Relaxed structures: Sb2SSeTe

Biaxial strain was applied to Sb2SSeTe in the (0001) plane. Positive strain is tensile. Indices refer to the conventional cell of the ordered crystal (R3m). The atoms and the rest of the lattice relaxed, so that the only stress is the imposed one.

Sb2SSeTe (R3m), relaxed in PBE+D3 (SIESTA):
{"group": "R3m", "cell": {"a": 4.144, "c": 28.387}, "sites": [["S", "3a", 0, 0, 0.7835], ["Sb", "3a", 0, 0, 0.4019], ["Sb", "3a", 0, 0, 0.6032], ["Se", "3a", 0, 0, 0.0046], ["Te", "3a", 0, 0, 0.2068]]}

Sb2SSeTe (R3m), -0.75% biaxial strain in the (0001) plane, relaxed in PBE+D3 (SIESTA):
{"group": "R3m", "cell": {"a": 4.112, "c": 28.617}, "sites": [["S", "3a", 0, 0, 0.7835], ["Sb", "3a", 0, 0, 0.4018], ["Sb", "3a", 0, 0, 0.6033], ["Se", "3a", 0, 0, 0.0046], ["Te", "3a", 0, 0, 0.2069]]}

Sb2SSeTe (R3m), +0.75% biaxial strain in the (0001) plane, relaxed in PBE+D3 (SIESTA):
{"group": "R3m", "cell": {"a": 4.175, "c": 28.152}, "sites": [["S", "3a", 0, 0, 0.2164], ["Sb", "3a", 0, 0, 0.397], ["Sb", "3a", 0, 0, 0.5979], ["Se", "3a", 0, 0, 0.9953], ["Te", "3a", 0, 0, 0.7934]]}

Sb2SSeTe (R3m), +1.5% biaxial strain in the (0001) plane, relaxed in PBE+D3 (SIESTA):
{"group": "R3m", "cell": {"a": 4.206, "c": 27.911}, "sites": [["S", "3a", 0, 0, 0.7837], ["Sb", "3a", 0, 0, 0.4022], ["Sb", "3a", 0, 0, 0.6029], ["Se", "3a", 0, 0, 0.0048], ["Te", "3a", 0, 0, 0.2064]]}

Sb2SSeTe (R3m), +1.5% biaxial strain in the (0001) plane, other dimensions held, relaxed in PBE+D3 (SIESTA):
{"group": "R3m", "cell": {"a": 4.206, "c": 28.386}, "sites": [["S", "3a", 0, 0, 0.7822], ["Sb", "3a", 0, 0, 0.4016], ["Sb", "3a", 0, 0, 0.6037], ["Se", "3a", 0, 0, 0.0045], ["Te", "3a", 0, 0, 0.2079]]}
